Y3Pd2Cd (P4/mmm)

This crystal was built from Y3Pd2Al (P4/mmm) by replacing Al by Cd.

Structure relaxed by r2SCAN in our DFT code. Also run on that structure: the hybrid HSE06 (our DFT code) and RPA@r2SCAN (VASP). Relaxed separately: PBEsol (Quantum ESPRESSO).

Computing times, on virtual CPUs of a shared AMD EPYC server
Method | k-points | One run
r2SCAN (our DFT code) | 10×10×4 | 46 s on 1 CPU
r2SCAN (GPAW) | 10×10×4 | not given
PBEsol (Quantum ESPRESSO) | 10×10×4 | not given
r2SCAN+rVV10 (VASP) | 10×10×4 | not given
HSE06 (our DFT code) | 8×8×3 | 35 s on 4 CPUs
HISS (our DFT code) | 8×8×3 | 43 s on 4 CPUs
RPA@r2SCAN (VASP) | n/a | not given
One run is the wall time to compute the 6-atom cell from scratch, at fixed geometry with those k-points, plus any analysis of its bands, orbitals and charges, which differs between methods. The RPA's time for a cell covers about twenty starts of its program, on the primitive cell and several k-meshes, which count as one run.

The RPA's numerical error is about 5 meV per atom in a crystal with a clear gap and 15 in one without, or at times three times that, so it doesn't resolve smaller differences. HSE06 tends to make a metal's bands too wide and its moments too large, so a GGA is often nearer to measurement. The density of states is a broadened average over interpolated bands, and can be 20% or more from the value at the Fermi level itself.

Tetragonal, P4/mmm (No. 123), with a = 3.575 Å, c = 10.756 Å
Cd 1d (1/2, 1/2, 1/2)
Y 1a (0, 0, 0), 2g (0, 0, 0.3143)
Pd 2h (1/2, 1/2, 0.1608)

At 0 K, the machine-learned potential SevenNet-0 finds no imaginary vibration in a supercell of 24 atoms.

Property | r2SCAN | HSE06 | PBEsol | RPA@r2SCAN
Formation energy (eV/atom) | −0.737 | n/a | −0.701 | −0.727
Volume per atom (Å³) | 22.91 | n/a | 22.13 | n/a
Density of states at E_F (states/eV per atom) | 0.61 | 0.67 | 0.67 | n/a

It has no band gap in r2SCAN. It has none in HSE06 or HISS either.